Relaxed structures: Ga3PSb2

Films of Ga3PSb2 with (010) faces were cut to different thicknesses. Each has the bulk's composition, and bare surfaces. Indices refer to the conventional cell of the ordered crystal (Imm2). The in-plane lattice was held at the bulk's, and all atoms relaxed.

The (010) surface of Ga3PSb2 (Imm2), 6.3 Å film, relaxed in PBE:
6
Lattice="4.2287 0 0 0 5.9639 0 0 0 17.1881" pbc="T T F"
Sb 2.114 1.501 6.209
Ga 0 0.131 7.009
Ga 2.114 2.887 8.594
P 0 4.285 8.594
Ga 0 0.131 10.179
Sb 2.114 1.501 10.979

The (010) surface of Ga3PSb2 (Imm2), 12.7 Å film, relaxed in PBE:
12
Lattice="4.2287 0 0 0 5.9639 0 0 0 23.5223" pbc="T T F"
Sb 2.114 1.542 6.242
Ga 0 0.256 7.15
Ga 2.114 3.056 8.49
P 0 4.364 8.61
Sb 2.114 1.42 10.64
Ga 0 5.762 10.576
Ga 2.114 2.78 12.946
Sb 0 4.402 12.882
P 2.114 1.382 14.913
Ga 0 0.074 15.032
Ga 2.114 3.238 16.372
Sb 0 4.524 17.281

The (010) surface of Ga3PSb2 (Imm2), 19.0 Å film, relaxed in PBE:
18
Lattice="4.2287 0 0 0 5.9639 0 0 0 29.8566" pbc="T T F"
Sb 2.114 1.572 6.244
Ga 0 0.281 7.145
Ga 2.114 3.077 8.5
P 0 4.388 8.604
Ga 0 5.801 10.556
Sb 2.114 1.453 10.66
Sb 0 4.42 12.85
Ga 2.114 2.819 12.974
Ga 0 0.146 14.928
P 2.114 1.435 14.928
Ga 2.114 2.819 16.883
Sb 0 4.42 17.007
Sb 2.114 1.453 19.196
Ga 0 5.801 19.301
P 0 4.388 21.252
Ga 2.114 3.077 21.357
Ga 0 0.281 22.711
Sb 2.114 1.572 23.613
